Relaxed structures: WIr3

Superlattices of WIr3 and NbIr3 were built with (0001) interfaces. Each has n planes of W and then n of Nb, and n was varied. Each stands free: its atoms and lattice relaxed, so the two kinds of layer share one in-plane lattice. The two pure crystals are given unstrained, in the same structure.

NbWIr6 (P-6m2), 1 + 1 superlattice, relaxed in r2SCAN (VASP):
{"group": "P-6m2", "cell": {"a": 5.537, "c": 4.427}, "sites": [["Ir", "3j", 0.3392, 0.1696, 0], ["Ir", "3k", 0.0001, 0.5001, 0.5], ["Nb", "1b", 0, 0, 0.5], ["W", "1c", "1/3", "2/3", 0]]}

NbWIr6 (P-6m2), 1 + 1 superlattice, relaxed in PBEsol (Quantum ESPRESSO):
{"group": "P-6m2", "cell": {"a": 5.504, "c": 4.402}, "sites": [["Ir", "3j", 0.3388, 0.1694, 0], ["Ir", "3k", 0.5001, 0.0002, 0.5], ["Nb", "1b", 0, 0, 0.5], ["W", "1c", "1/3", "2/3", 0]]}

NbWIr6 (P-3m1), 2 + 2 superlattice, relaxed in PBEsol (Quantum ESPRESSO):
{"group": "P-3m1", "cell": {"a": 5.506, "c": 8.799}, "sites": [["Ir", "6i", 0.1649, 0.3298, 0.8731], ["Ir", "6i", 0.1654, 0.3309, 0.3769], ["Nb", "2d", "1/3", "2/3", 0.1235], ["W", "2d", "1/3", "2/3", 0.6266]]}
